Relaxed structures: Ga3Al2N2Sb3

Films of Ga3Al2N2Sb3 with (010) faces were cut to different thicknesses. Each has the bulk's composition, and bare surfaces. Indices refer to the conventional cell of the ordered crystal (Cm). The in-plane lattice was held at the bulk's, and all atoms relaxed.

Ga3Al2N2Sb3 (Cm), relaxed in r2SCAN (our DFT code):
{"group": "Cm", "cell": {"a": 12.425, "b": 3.886, "c": 9.62, "beta": 118.4}, "sites": [["Al", "2a", 0.1439, 0, 0.7293], ["Al", "2a", 0.319, 0.5, 0.1984], ["Ga", "2a", 0.0004, 0, 0.9432], ["Ga", "2a", 0.1507, 0.5, 0.4691], ["Ga", "2a", 0.3892, 0, 0.6417], ["N", "2a", 0.2116, 0, 0.5795], ["N", "2a", 0.487, 0.5, 0.732], ["Sb", "2a", 0.0981, 0.5, 0.1549], ["Sb", "2a", 0.2806, 0.5, 0.9099], ["Sb", "2a", 0.4196, 0, 0.3922]]}

Ga3Al2N2Sb3 (Cm), relaxed in PBEsol (our DFT code):
{"group": "Cm", "cell": {"a": 12.343, "b": 3.831, "c": 9.653, "beta": 118.29}, "sites": [["Al", "2a", 0.1404, 0, 0.7234], ["Al", "2a", 0.3191, 0.5, 0.1963], ["Ga", "2a", 0.0026, 0, 0.9433], ["Ga", "2a", 0.1529, 0.5, 0.4714], ["Ga", "2a", 0.3909, 0, 0.6457], ["N", "2a", 0.2119, 0, 0.5788], ["N", "2a", 0.485, 0.5, 0.7307], ["Sb", "2a", 0.0967, 0.5, 0.1571], ["Sb", "2a", 0.2806, 0.5, 0.9084], ["Sb", "2a", 0.4198, 0, 0.395]]}

Ga3Al2N2Sb3 (Cm), relaxed in LDA (CP2K):
{"group": "Cm", "cell": {"a": 12.282, "b": 3.825, "c": 9.548, "beta": 118.4}, "sites": [["Al", "2a", 0.1426, 0, 0.7269], ["Al", "2a", 0.3188, 0.5, 0.1974], ["Ga", "2a", 0.0013, 0, 0.9441], ["Ga", "2a", 0.1515, 0.5, 0.4701], ["Ga", "2a", 0.3906, 0, 0.6436], ["N", "2a", 0.2115, 0, 0.5791], ["N", "2a", 0.486, 0.5, 0.7309], ["Sb", "2a", 0.0978, 0.5, 0.1563], ["Sb", "2a", 0.2804, 0.5, 0.9091], ["Sb", "2a", 0.4193, 0, 0.3925]]}

The (010) surface of Ga3Al2N2Sb3 (Cm), 3.8 Å film, relaxed in r2SCAN (our DFT code):
20
Lattice="11.5421 0.0645 0 -3.1442 9.0922 0 0 0 14.9153" pbc="T T F"
Sb 9.967 0.528 5.515
Sb -0.101 4.495 5.883
Sb 5.476 5.674 5.917
Ga 9.535 2.883 6.619
Al 5.262 8.07 6.934
Al 7.847 5.376 7.059
Ga -0.676 6.705 7.194
N 7.95 3.552 7.348
N 8.978 6.813 7.316
Ga 8.478 8.636 7.31
N 4.779 2.235 7.6
Ga 4.279 4.057 7.605
N 0.607 8.066 7.567
Ga 6.668 2.191 7.722
Al 3.648 0.798 7.857
Al 1.063 3.492 7.982
Ga 2.192 7.396 8.296
Sb 1.277 1.096 8.998
Sb 4.098 9.074 9.032
Sb 2.624 5.042 9.4

The (010) surface of Ga3Al2N2Sb3 (Cm), 3.8 Å film, relaxed in PBEsol (our DFT code):
20
Lattice="11.5143 -0.0001 0 -3.1876 9.111 0 0 0 14.9153" pbc="T T F"
Sb 9.931 0.47 5.535
Sb -0.141 4.513 5.853
Sb 5.426 5.655 5.922
Ga 9.509 2.825 6.637
Al 7.798 5.327 7.045
Al 5.208 8.035 6.986
Ga -0.709 6.704 7.193
N 7.918 3.504 7.348
N 8.922 6.768 7.312
Ga 8.409 8.588 7.308
N 4.759 2.213 7.604
Ga 4.246 4.032 7.607
N 0.567 8.059 7.568
Ga 6.642 2.148 7.723
Al 3.634 0.771 7.87
Al 1.045 3.479 7.929
Ga 2.158 7.381 8.279
Sb 1.263 1.099 8.993
Sb 4.022 9.069 9.063
Sb 2.58 5.025 9.381

The (010) surface of Ga3Al2N2Sb3 (Cm), 3.8 Å film, relaxed in LDA (CP2K):
20
Lattice="11.4215 0.0409 0 -3.1295 9.0205 0 0 0 14.9153" pbc="T T F"
Sb 9.851 0.5 5.536
Sb -0.11 4.46 5.881
Sb 5.406 5.622 5.934
Ga 9.45 2.834 6.632
Al 5.196 7.986 6.964
Al 7.747 5.311 7.056
Ga -0.68 6.634 7.196
N 7.862 3.501 7.345
N 8.864 6.742 7.311
Ga 8.37 8.563 7.304
N 4.718 2.211 7.605
Ga 4.224 4.032 7.612
N 0.587 7.991 7.57
Ga 6.595 2.144 7.72
Al 3.601 0.78 7.86
Al 1.05 3.456 7.951
Ga 2.174 7.323 8.283
Sb 1.26 1.092 8.981
Sb 4.036 8.991 9.034
Sb 2.576 4.99 9.379

The (010) surface of Ga3Al2N2Sb3 (Cm), 5.7 Å film, relaxed in r2SCAN (our DFT code):
30
Lattice="11.5421 0.0645 0 -3.1442 9.0922 0 0 0 16.8306" pbc="T T F"
Sb -0.615 4.517 5.941
Sb 10.33 0.656 6.014
Sb 6.513 5.515 5.961
Al 5.559 7.854 6.583
Ga 4.595 3.945 6.749
Al 3.676 0.837 6.905
N 4.979 2.121 6.891
Ga 9.195 2.886 6.934
Ga -1.016 6.893 6.944
N 0.432 8.107 6.904
Sb 1.573 1.485 8.415
Ga 6.262 2.093 8.415
N 7.98 3.364 8.415
Al 0.357 3.842 8.415
Sb 2.705 5.028 8.415
Al 7.809 5.366 8.415
N 9.144 6.906 8.415
Ga 1.549 7.548 8.415
Sb 3.869 8.692 8.415
Ga 8.183 8.704 8.415
Al 3.676 0.837 9.926
N 4.979 2.121 9.94
Ga 9.195 2.886 9.896
Ga -1.016 6.893 9.886
N 0.432 8.107 9.927
Ga 4.595 3.945 10.082
Al 5.559 7.854 10.248
Sb 10.33 0.656 10.817
Sb -0.615 4.517 10.89
Sb 6.513 5.515 10.87

The (010) surface of Ga3Al2N2Sb3 (Cm), 5.7 Å film, relaxed in PBEsol (our DFT code):
30
Lattice="11.5143 -0.0001 0 -3.1876 9.111 0 0 0 16.8306" pbc="T T F"
Sb -0.652 4.519 5.935
Sb 10.343 0.626 6.037
Sb 6.493 5.484 5.971
Al 5.545 7.821 6.635
Ga 4.562 3.932 6.77
Al 3.659 0.822 6.92
N 4.97 2.105 6.883
Ga 9.15 2.82 6.948
Ga -1.063 6.892 6.946
N 0.385 8.103 6.895
Sb 1.537 1.478 8.415
Ga 6.235 2.074 8.415
N 7.924 3.309 8.415
Al 0.267 3.824 8.415
Sb 2.644 5.009 8.415
Al 7.759 5.311 8.415
N 9.081 6.844 8.415
Ga 1.49 7.541 8.415
Ga 8.085 8.621 8.415
Sb 3.81 8.685 8.415
Al 3.659 0.822 9.911
N 4.97 2.105 9.948
Ga 9.15 2.82 9.883
Ga -1.063 6.892 9.885
N 0.385 8.103 9.935
Ga 4.562 3.932 10.061
Al 5.545 7.821 10.196
Sb 10.343 0.626 10.793
Sb -0.652 4.519 10.896
Sb 6.493 5.484 10.86

The (010) surface of Ga3Al2N2Sb3 (Cm), 5.7 Å film, relaxed in LDA (CP2K):
30
Lattice="11.4215 0.0409 0 -3.1295 9.0205 0 0 0 16.8306" pbc="T T F"
Sb 10.255 0.638 6.049
Sb -0.614 4.473 5.96
Sb 6.456 5.458 5.989
Al 5.507 7.777 6.616
Ga 4.535 3.924 6.772
Al 3.633 0.828 6.923
N 4.929 2.102 6.9
Ga 9.095 2.831 6.949
N 0.407 8.038 6.911
Ga -1.034 6.827 6.951
Sb 1.545 1.466 8.415
Ga 6.205 2.076 8.415
N 7.875 3.316 8.415
Al 0.298 3.79 8.415
Sb 2.64 4.971 8.415
Al 7.702 5.299 8.415
N 9.023 6.817 8.415
Ga 1.521 7.476 8.415
Sb 3.818 8.617 8.415
Ga 8.055 8.599 8.415
Al 3.633 0.828 9.908
N 4.929 2.102 9.931
Ga 9.095 2.831 9.882
Ga -1.034 6.827 9.88
N 0.407 8.038 9.92
Ga 4.535 3.924 10.059
Al 5.507 7.777 10.215
Sb 10.255 0.638 10.782
Sb 6.456 5.458 10.841
Sb -0.614 4.473 10.871

The (010) surface of Ga3Al2N2Sb3 (Cm), 7.7 Å film, relaxed in r2SCAN (our DFT code):
40
Lattice="11.5421 0.0645 0 -3.1442 9.0922 0 0 0 18.746" pbc="T T F"
Sb -0.834 4.522 5.742
Sb 6.551 5.621 5.854
Sb 10.306 0.694 6.118
Ga 4.707 3.999 6.721
Al 5.573 7.876 6.774
N 4.99 2.179 7.04
Al 3.821 0.758 7.069
Ga 9.179 2.905 7.1
Ga -0.929 6.785 7.09
N 0.494 8.025 7.099
Al 0.614 3.615 7.804
Sb 2.76 5.012 8.199
Al 7.807 5.423 8.29
Sb 1.747 1.341 8.441
Ga 8.306 8.635 8.406
Ga 6.232 2.222 8.522
N 7.933 3.442 8.504
N -2.329 6.765 8.489
Ga 1.627 7.484 8.532
Sb 3.852 8.811 8.551
Ga 8.971 2.97 10.214
Sb -0.347 4.233 10.195
Ga -1.112 6.735 10.224
N 0.59 7.955 10.242
N 5.014 2.251 10.257
Ga 4.107 4.057 10.34
Sb 5.946 5.919 10.305
Sb 10.103 0.498 10.547
Al 3.608 0.845 10.456
Al 4.813 8.193 10.942
N 7.838 3.511 11.647
Ga 1.836 7.419 11.646
Ga 6.414 2.271 11.656
Al 8.02 5.337 11.677
N 9.189 6.757 11.706
Al 1.374 3.298 11.972
Ga -2.636 8.513 12.025
Sb 2.963 5.207 12.628
Sb 2.352 1.043 12.892
Sb 3.365 9.1 13.004

The (010) surface of Ga3Al2N2Sb3 (Cm), 7.7 Å film, relaxed in PBEsol (our DFT code):
40
Lattice="11.5143 -0.0001 0 -3.1876 9.111 0 0 0 18.746" pbc="T T F"
Sb -0.955 4.546 5.691
Sb 6.565 5.604 5.872
Sb 10.315 0.659 6.215
Ga 4.699 3.995 6.744
N 4.979 2.165 7.049
Al 5.608 7.8 6.968
Al 3.795 0.755 7.116
Ga -0.981 6.794 7.079
N 0.438 8.035 7.073
Ga 9.144 2.847 7.158
Al 0.53 3.571 7.694
Sb 2.684 4.982 8.153
Al 7.791 5.366 8.292
Sb 1.713 1.356 8.508
Ga 6.211 2.193 8.535
N 7.886 3.391 8.541
N -2.345 6.778 8.508
Ga 1.573 7.47 8.501
Ga 8.225 8.561 8.477
Sb 3.801 8.795 8.635
Sb -0.363 4.239 10.111
N 5.006 2.222 10.238
Ga 8.924 2.915 10.245
Sb 5.876 5.911 10.238
Ga -1.14 6.749 10.211
N 0.535 7.947 10.205
Ga 4.062 4.006 10.269
Al 3.628 0.81 10.453
Sb 10.035 0.427 10.593
Al 4.693 8.127 11.052
Al 7.958 5.31 11.63
Ga 1.793 7.403 11.588
Ga 6.37 2.239 11.667
N 7.789 3.48 11.673
N 9.142 6.721 11.697
Al 1.445 3.245 11.778
Ga -2.652 8.55 12.002
Sb 2.964 5.215 12.531
Sb 2.401 1.049 12.874
Sb 3.208 9.101 13.054

The (010) surface of Ga3Al2N2Sb3 (Cm), 7.7 Å film, relaxed in LDA (CP2K):
40
Lattice="11.4215 0.0409 0 -3.1295 9.0205 0 0 0 18.746" pbc="T T F"
Sb -0.883 4.49 5.745
Sb 6.52 5.576 5.914
Sb 10.221 0.682 6.191
Ga 4.67 3.975 6.743
Al 5.539 7.788 6.874
Al 3.773 0.748 7.086
N 4.939 2.153 7.054
Ga 9.074 2.861 7.139
Ga -0.954 6.723 7.097
N 0.465 7.956 7.097
Al 0.571 3.565 7.759
Sb 2.704 4.953 8.176
Al 7.716 5.358 8.326
Sb 1.716 1.332 8.453
Ga 6.171 2.19 8.536
N 7.835 3.395 8.538
N -2.317 6.709 8.516
Ga 1.603 7.406 8.519
Ga 8.185 8.538 8.451
Sb 3.805 8.728 8.605
Sb -0.341 4.197 10.141
N 4.959 2.22 10.23
Ga 8.878 2.917 10.227
Ga -1.105 6.68 10.21
N 0.56 7.884 10.208
Ga 4.039 4.007 10.295
Sb 5.862 5.862 10.293
Al 3.57 0.827 10.42
Sb 9.98 0.463 10.57
Al 4.717 8.095 10.987
Ga 6.322 2.233 11.649
N 7.741 3.467 11.649
Ga 1.799 7.351 11.607
Al 7.919 5.278 11.66
N 9.085 6.684 11.692
Al 1.393 3.257 11.872
Ga -2.606 8.465 12.003
Sb 2.946 5.172 12.555
Sb 2.374 1.045 12.832
Sb 3.263 9.02 13.001
